Relaxed structures: In6GaAlN8

One point defect at a time was put into In6GaAlN8: N vacancy (site 1 of 8); N vacancy (site 7 of 8); In vacancy (site 4 of 6). The perfect cell has 32 atoms. Its lattice was held, and the atoms relaxed.

A neutral N vacancy (site 1 of 8) in In6GaAlN8 (Pm), 32-atom cell, relaxed in r2SCAN (doubtful: the result may have an error that comes from the set-up or the analysis):
31
Lattice="-5.9631 -3.4425 -0.0004 5.9631 -3.4425 0.0004 0.0008 3.4425 11.2245" pbc="T T T"
In -0.935 -5.247 0.129
In -4.087 -3.442 0.121
In 1.98 -3.442 0.081
In -0.935 -1.638 0.129
N -2.972 -1.734 0.825
N 2.991 -1.709 0.826
N -0.012 -3.442 0.873
Al 0.021 -3.442 2.738
Ga -3 -1.704 2.744
Ga 2.963 -1.739 2.744
Al 0 0 2.958
N -0.929 -5.185 3.258
N -4.042 -3.442 3.278
N 1.939 -3.442 3.292
N -0.929 -1.699 3.258
In 1.989 -3.442 5.485
In -0.999 -1.727 5.494
In 4.964 -1.715 5.494
In 1.997 0 5.511
N 0.001 -3.442 6.237
N -0.003 0 6.24
N -2.979 -1.717 6.253
N 2.984 -1.726 6.253
In 0 -3.442 8.393
In -2.977 -1.715 8.426
In 2.987 -1.727 8.426
In -0.007 0 8.415
N -0.986 -1.727 9.192
N -3.984 0 9.188
N 1.985 0 9.162
N -0.986 1.727 9.192

A neutral N vacancy (site 1 of 8) in In6GaAlN8 (Pm), 32-atom cell, relaxed in PBEsol (doubtful: the result may have an error that comes from the set-up or the analysis):
31
Lattice="-5.9504 -3.4356 -0.0004 5.9504 -3.4356 0.0004 0.0008 3.4356 11.2068" pbc="T T T"
In -0.932 -5.238 0.126
In -4.079 -3.436 0.119
In 1.976 -3.436 0.08
In -0.932 -1.633 0.126
N -2.966 -1.73 0.822
N 2.984 -1.706 0.823
N -0.012 -3.436 0.869
Al 0.019 -3.436 2.741
Ga -2.991 -1.701 2.744
Ga 2.959 -1.735 2.745
Al -0.001 0 2.949
N -0.934 -5.172 3.255
N -4.027 -3.436 3.275
N 1.939 -3.436 3.292
N -0.934 -1.699 3.255
In 1.986 -3.436 5.476
In -0.997 -1.723 5.483
In 4.953 -1.713 5.484
In 1.992 0 5.5
N 0 -3.436 6.226
N -2.973 -1.714 6.245
N 2.977 -1.722 6.246
N -0.003 0 6.232
In 0 -3.436 8.376
In -2.97 -1.712 8.412
In 2.98 -1.723 8.412
In -0.007 0 8.402
N 1.981 0 9.148
N -0.984 -1.725 9.177
N -3.977 0 9.173
N -0.984 1.725 9.177

A neutral N vacancy (site 7 of 8) in In6GaAlN8 (Pm), 32-atom cell, relaxed in r2SCAN:
31
Lattice="-5.9631 -3.4425 -0.0004 5.9631 -3.4425 0.0004 0.0008 3.4425 11.2245" pbc="T T T"
In -0.994 -5.164 0.118
In -3.977 -3.442 0.09
In 1.986 -3.443 0.091
In -0.985 -1.721 0.13
N 0.005 -3.44 0.944
N -2.98 -1.721 0.902
N 2.977 -1.721 0.858
N 0.005 -0.002 0.944
Al 0.132 -3.633 2.771
Ga -3.035 -1.721 2.837
Ga 2.951 -1.721 2.769
Al 0.132 0.19 2.771
N -0.915 -5.164 3.316
N -4.018 -3.455 3.342
N 1.945 -3.429 3.342
In -1.021 -1.721 5.156
In 1.965 -3.445 5.538
In 4.971 -1.721 5.526
In 1.965 0.003 5.538
N -0.053 -3.385 6.219
N -2.945 -1.721 6.228
N -0.053 -0.057 6.219
N 2.978 -1.721 6.26
In -0.025 -3.425 8.379
In -2.972 -1.721 8.382
In 2.982 -1.721 8.423
In -0.025 -0.017 8.379
N -1.003 -1.721 9.211
N -3.994 -0.005 9.166
N 1.969 0.005 9.167
N -0.987 1.721 9.199

A neutral N vacancy (site 7 of 8) in In6GaAlN8 (Pm), 32-atom cell, relaxed in PBEsol:
31
Lattice="-5.9504 -3.4356 -0.0004 5.9504 -3.4356 0.0004 0.0008 3.4356 11.2068" pbc="T T T"
In -0.99 -5.153 0.115
In -3.969 -3.436 0.088
In 1.981 -3.435 0.089
In -0.983 -1.718 0.122
N 0.004 -3.432 0.938
N -2.973 -1.718 0.898
N 2.972 -1.718 0.855
N 0.004 -0.003 0.938
Al 0.122 -3.617 2.775
Ga -3.038 -1.718 2.83
Ga 2.957 -1.718 2.77
Al 0.122 0.181 2.775
N -0.93 -5.153 3.315
N -4.002 -3.447 3.34
N 1.949 -3.424 3.341
In -1.02 -1.718 5.154
In 1.963 -3.438 5.53
In 4.96 -1.718 5.518
In 1.963 0.002 5.53
N -0.052 -3.377 6.207
N -2.937 -1.718 6.218
N -0.052 -0.059 6.207
N 2.972 -1.718 6.253
In -0.023 -3.418 8.364
In -2.964 -1.718 8.369
In 2.977 -1.718 8.409
In -0.023 -0.018 8.364
N -0.998 -1.718 9.194
N -3.984 -0.006 9.151
N 1.967 0.006 9.152
N -0.982 1.718 9.18

A neutral In vacancy (site 4 of 6) in In6GaAlN8 (Pm), 32-atom cell, spin-polarized, relaxed in r2SCAN:
31
Lattice="-5.9631 -3.4425 -0.0004 5.9631 -3.4425 0.0004 0.0008 3.4425 11.2245" pbc="T T T"
In -0.983 -5.164 0.129
In -3.983 -3.441 0.115
In 1.981 -3.444 0.115
In -0.988 -1.721 0.14
N -0.001 -3.439 0.912
N -2.98 -1.721 0.879
N 2.983 -1.721 0.851
N -0.001 -0.003 0.912
Al 0.002 -3.44 2.765
Ga -2.984 -1.721 2.792
Ga 2.977 -1.721 2.767
Al 0.002 -0.002 2.765
N -0.944 -5.164 3.286
N -4.026 -3.452 3.313
N 1.937 -3.433 3.313
N -0.932 -1.721 3.3
In 1.958 -3.396 5.496
In -0.935 -1.721 5.484
In 4.972 -1.721 5.456
In 1.958 -0.047 5.496
N -2.977 -1.721 5.936
N -0.011 -3.457 6.263
N 3.002 -1.721 6.255
N -0.011 0.015 6.263
In -0.021 -3.471 8.406
In 3.015 -1.721 8.404
In -0.021 0.028 8.406
N -0.857 -1.721 9.231
N 1.919 -0.115 9.218
N -4.044 0.115 9.217
N -0.995 1.721 9.209

A neutral In vacancy (site 4 of 6) in In6GaAlN8 (Pm), 32-atom cell, spin-polarized, relaxed in PBEsol:
31
Lattice="-5.9504 -3.4356 -0.0004 5.9504 -3.4356 0.0004 0.0008 3.4356 11.2068" pbc="T T T"
In -0.982 -5.153 0.12
In -3.974 -3.433 0.11
In 1.977 -3.438 0.111
In -0.988 -1.718 0.134
N 2.977 -1.718 0.848
N -0.002 -3.433 0.906
N -2.974 -1.718 0.881
N -0.002 -0.003 0.906
Al 0 -3.433 2.77
Ga -2.976 -1.718 2.804
Ga 2.971 -1.718 2.77
Al 0 -0.003 2.77
N -0.947 -5.153 3.284
N -4.015 -3.448 3.303
N 1.935 -3.423 3.303
N -0.933 -1.718 3.291
In 1.964 -3.404 5.491
In -0.949 -1.718 5.481
In 4.961 -1.718 5.453
In 1.964 -0.032 5.491
N -2.97 -1.718 5.928
N 2.993 -1.718 6.244
N -0.008 -3.448 6.251
N -0.008 0.012 6.251
In -0.017 -3.46 8.388
In 3.005 -1.718 8.386
In -0.017 0.025 8.388
N -0.852 -1.718 9.215
N 1.913 -0.119 9.207
N -4.037 0.119 9.206
N -0.992 1.718 9.19
